Relaxed structures: WSiC2

Films of WSiC2 with (11-20) faces were cut to different thicknesses. Each has the bulk's composition, and bare surfaces. Indices refer to the conventional cell of the ordered crystal (R3m). The in-plane lattice was held at the bulk's, and all atoms relaxed.

The (11-20) surface of WSiC2 (R3m), 4.7 Å film, relaxed in PBE (VASP):
12
Lattice="5.9033 -0.0013 0 -1.6373 5.1318 0 0 0 16.1092" pbc="T T F"
C 2.749 0.04 6.416
C -0.799 2.574 6.479
W 3.275 1.921 6.788
Si -0.46 4.323 6.794
C 0.019 0.014 8.055
Si 0.028 1.892 8.055
C 1.777 2.669 8.055
W 2.187 4.647 8.055
W 3.275 1.921 9.321
Si -0.46 4.323 9.315
C -0.799 2.574 9.63
C 2.749 0.04 9.694

The (11-20) surface of WSiC2 (R3m), 6.2 Å film, relaxed in PBE (VASP):
16
Lattice="5.9033 -0.0013 0 -1.6373 5.1318 0 0 0 17.6638" pbc="T T F"
C 1.111 5.068 6.38
C 5.062 2.587 6.535
W 3.272 1.805 6.713
Si -0.495 4.349 6.779
Si 0.089 1.91 7.995
C 1.903 2.629 8.001
W 2.245 4.7 8.045
C 0.106 0.04 8.053
W 3.064 2.134 9.619
C -0.713 2.606 9.611
C 2.721 0.063 9.663
Si -0.729 4.476 9.669
Si 0.324 1.783 10.885
W 2.454 4.371 10.951
C 5.881 0.021 11.128
C 1.93 2.503 11.283

The (11-20) surface of WSiC2 (R3m), 7.8 Å film, relaxed in PBE (VASP):
20
Lattice="5.9033 -0.0013 0 -1.6373 5.1318 0 0 0 19.2184" pbc="T T F"
C 1.116 5.089 6.345
C 5.068 2.581 6.564
W 3.263 1.83 6.729
Si -0.484 4.343 6.77
C 0.084 0.039 8.035
Si 0.11 1.92 8.025
C 1.927 2.636 8.04
W 2.243 4.665 7.978
W 3.173 1.948 9.609
C -0.703 2.59 9.609
Si -0.755 4.471 9.609
C 1.097 5.072 9.609
C 0.084 0.039 11.183
Si 0.11 1.92 11.193
C 1.927 2.636 11.178
W 2.243 4.665 11.24
Si -0.484 4.343 12.448
W 3.263 1.83 12.489
C 5.068 2.581 12.654
C 1.116 5.089 12.874

The (11-20) surface of WSiC2 (R3m), 9.3 Å film, relaxed in PBE (VASP):
24
Lattice="5.9033 -0.0013 0 -1.6373 5.1318 0 0 0 20.773" pbc="T T F"
C 1.127 5.089 6.349
C 5.072 2.578 6.551
W 3.262 1.828 6.71
Si -0.46 4.333 6.778
C 0.1 0.026 8.046
Si 0.087 1.902 8.014
C 1.895 2.641 7.989
W 2.253 4.657 8.001
W 3.144 1.984 9.524
C -0.721 2.589 9.605
Si -0.729 4.473 9.62
C 1.138 5.101 9.648
C 1.957 2.535 11.125
C 0.098 0.023 11.168
Si 0.09 1.907 11.153
W 2.326 4.55 11.249
C -0.718 2.592 12.727
C 2.713 0.076 12.784
W 3.072 2.091 12.772
Si -0.732 4.468 12.759
Si 0.359 1.767 13.995
W 2.444 4.394 14.063
C 5.891 0.012 14.222
C 1.945 2.523 14.424
